Relaxed structures: Ti3GeO8

A uniaxial stress strained Ti3GeO8 along [010]. Positive strain is tensile. Indices refer to the conventional cell of the ordered crystal (Pm). The atoms and the rest of the lattice relaxed, so that the only stress is the imposed one.

Ti3GeO8 (Pm), -2% uniaxial strain along [010], relaxed in PBEsol (VASP):
{"group": "Pm", "cell": {"a": 5.738, "b": 3.652, "c": 9.017, "beta": 91.14}, "sites": [["Ge", "1a", 0.4786, 0, 0.1385], ["O", "1a", 0.1969, 0, 0.2097], ["O", "1a", 0.4884, 0, 0.9303], ["O", "1a", 0.7008, 0, 0.2781], ["O", "1a", 0.96, 0, 0.58], ["O", "1b", 0.0448, 0.5, 0.4153], ["O", "1b", 0.2971, 0.5, 0.7218], ["O", "1b", 0.511, 0.5, 0.0901], ["O", "1b", 0.7971, 0.5, 0.7808], ["Ti", "1a", 0.9873, 0, 0.356], ["Ti", "1b", 0.0157, 0.5, 0.633], ["Ti", "1b", 0.5224, 0.5, 0.8663]]}

Ti3GeO8 (Pm), -1% uniaxial strain along [010], relaxed in PBEsol (VASP):
{"group": "Pm", "cell": {"a": 5.78, "b": 3.689, "c": 8.918, "beta": 91.16}, "sites": [["Ge", "1a", 0.4749, 0, 0.1385], ["O", "1a", 0.1949, 0, 0.2104], ["O", "1a", 0.5008, 0, 0.9301], ["O", "1a", 0.6982, 0, 0.2771], ["O", "1a", 0.9737, 0, 0.5817], ["O", "1b", 0.0319, 0.5, 0.4134], ["O", "1b", 0.2997, 0.5, 0.7233], ["O", "1b", 0.4993, 0.5, 0.091], ["O", "1b", 0.7983, 0.5, 0.7789], ["Ti", "1a", 0.9833, 0, 0.3557], ["Ti", "1b", 0.0194, 0.5, 0.6333], ["Ti", "1b", 0.5257, 0.5, 0.8667]]}

Ti3GeO8 (Pm), +1% uniaxial strain along [010], relaxed in PBEsol (VASP):
{"group": "Pm", "cell": {"a": 5.893, "b": 3.764, "c": 8.769, "beta": 90.45}, "sites": [["Ge", "1a", 0.482, 0, 0.1391], ["O", "1a", 0.0018, 0, 0.5832], ["O", "1a", 0.2113, 0, 0.2209], ["O", "1a", 0.5105, 0, 0.9295], ["O", "1a", 0.7108, 0, 0.269], ["O", "1b", 0.0071, 0.5, 0.4111], ["O", "1b", 0.2837, 0.5, 0.7356], ["O", "1b", 0.4938, 0.5, 0.0925], ["O", "1b", 0.7784, 0.5, 0.7634], ["Ti", "1a", 0.9853, 0, 0.3562], ["Ti", "1b", 0.0166, 0.5, 0.6326], ["Ti", "1b", 0.5186, 0.5, 0.8669]]}

Ti3GeO8 (Pm), +2% uniaxial strain along [010], relaxed in PBEsol (VASP):
{"group": "Pm", "cell": {"a": 5.941, "b": 3.801, "c": 8.713, "beta": 90.13}, "sites": [["Ge", "1a", 0.4912, 0, 0.1386], ["O", "1a", 0.004, 0, 0.5848], ["O", "1a", 0.2314, 0, 0.2337], ["O", "1a", 0.506, 0, 0.9279], ["O", "1a", 0.7298, 0, 0.2575], ["O", "1b", 0.0007, 0.5, 0.411], ["O", "1b", 0.2683, 0.5, 0.7423], ["O", "1b", 0.4964, 0.5, 0.0926], ["O", "1b", 0.762, 0.5, 0.7552], ["Ti", "1a", 0.9923, 0, 0.3576], ["Ti", "1b", 0.0086, 0.5, 0.6325], ["Ti", "1b", 0.5091, 0.5, 0.8663]]}

Ti3GeO8 (Pm), +2% uniaxial strain along [010], other dimensions held, relaxed in PBEsol (VASP):
{"group": "Pm", "cell": {"a": 5.823, "b": 3.801, "c": 8.829, "beta": 90.93}, "sites": [["Ge", "1a", 0.479, 0, 0.1371], ["O", "1a", 0.2078, 0, 0.2206], ["O", "1a", 0.5113, 0, 0.9298], ["O", "1a", 0.7077, 0, 0.2696], ["O", "1a", 0.9995, 0, 0.5833], ["O", "1b", 0.0071, 0.5, 0.4116], ["O", "1b", 0.2892, 0.5, 0.7322], ["O", "1b", 0.4908, 0.5, 0.0911], ["O", "1b", 0.7845, 0.5, 0.7672], ["Ti", "1a", 0.9847, 0, 0.358], ["Ti", "1b", 0.017, 0.5, 0.6312], ["Ti", "1b", 0.5214, 0.5, 0.8683]]}
